Relaxed structures: Rb2Ca2AsSb

In strained Rb2Ca2AsSb, one Rb atom in 8 (next to 4 As, 4 Ca, 4 Rb and 2 Sb) was replaced by Sr, Ba or Eu. All runs used one cell of 24 atoms, in which the atoms and the lattice normal to the strained plane relaxed.

Rb2Ca2AsSb (P4mm), under +1.5% of biaxial strain in the (001) plane, relaxed in PBEsol (VASP):
{"group": "P4mm", "cell": {"a": 5.292, "c": 8.049}, "sites": [["As", "1a", 0, 0, 0.1794], ["Ca", "2c", 0, 0.5, 0.0114], ["Rb", "1a", 0, 0, 0.6287], ["Rb", "1b", 0.5, 0.5, 0.3642], ["Sb", "1b", 0.5, 0.5, 0.8048]]}

Sr substituting for Rb (next to 4 As, 4 Ca, 4 Rb and 2 Sb) in Rb2Ca2AsSb (P4mm), under +1.5% of biaxial strain in the (001) plane, 1 in 8, relaxed in PBEsol (VASP):
{"group": "I4mm", "cell": {"a": 10.583, "c": 15.993}, "sites": [["As", "8c", 0.2483, 0.2483, 0.6581], ["Ca", "8d", 0, 0.2481, 0.2447], ["Ca", "8d", 0, 0.2498, 0.7439], ["Rb", "2a", 0, 0, 0.064], ["Rb", "4b", 0, 0.5, 0.0673], ["Rb", "8c", 0.2472, 0.2472, 0.9359], ["Sb", "2a", 0, 0, 0.3612], ["Sb", "2a", 0, 0, 0.8461], ["Sb", "4b", 0, 0.5, 0.3461], ["Sr", "2a", 0, 0, 0.5714]]}

Ba substituting for Rb (next to 4 As, 4 Ca, 4 Rb and 2 Sb) in Rb2Ca2AsSb (P4mm), under +1.5% of biaxial strain in the (001) plane, 1 in 8, spin-polarized, relaxed in PBEsol (VASP):
{"group": "I4mm", "cell": {"a": 10.583, "c": 16.095}, "sites": [["As", "8c", 0.2447, 0.2447, 0.658], ["Ba", "2a", 0, 0, 0.5765], ["Ca", "8d", 0, 0.2481, 0.2428], ["Ca", "8d", 0, 0.2517, 0.7468], ["Rb", "2a", 0, 0, 0.0613], ["Rb", "4b", 0, 0.5, 0.0674], ["Rb", "8c", 0.248, 0.248, 0.935], ["Sb", "2a", 0, 0, 0.3573], ["Sb", "2a", 0, 0, 0.8452], ["Sb", "4b", 0, 0.5, 0.3471]]}

Eu substituting for Rb (next to 4 As, 4 Ca, 4 Rb and 2 Sb) in Rb2Ca2AsSb (P4mm), under +1.5% of biaxial strain in the (001) plane, 1 in 8, spin-polarized, relaxed in PBEsol (VASP):
24
Lattice="0 -10.5834 0.3256 10.5834 0 0 -5.2917 -5.5428 8.0921" pbc="T T T"
Ca 7.929 -10.652 0.431
Ca 2.637 -5.291 0.36
Sb 2.637 -2.502 1.607
Sb 7.929 -7.851 1.682
Sb 2.637 -7.973 1.832
Sb 7.929 -2.74 1.825
Rb 0.242 -10.55 3.186
Rb 5.032 -10.55 3.186
Rb -0.287 -5.369 3.271
Rb 5.561 -5.369 3.271
Eu -2.655 -12.441 5.334
Rb -2.655 -8.303 5.258
Rb 2.637 -7.88 5.295
Rb 2.637 -13.771 5.406
As -0.176 -10.94 6.728
As 5.45 -10.94 6.728
As 0.117 -5.73 6.734
As 5.157 -5.73 6.734
Ca -2.655 -5.471 7.711
Ca 2.637 -10.876 8.016
Ca -0.082 -13.566 8.143
Ca 5.357 -13.566 8.143
Ca -0.012 -8.269 8.132
Ca 5.287 -8.269 8.132
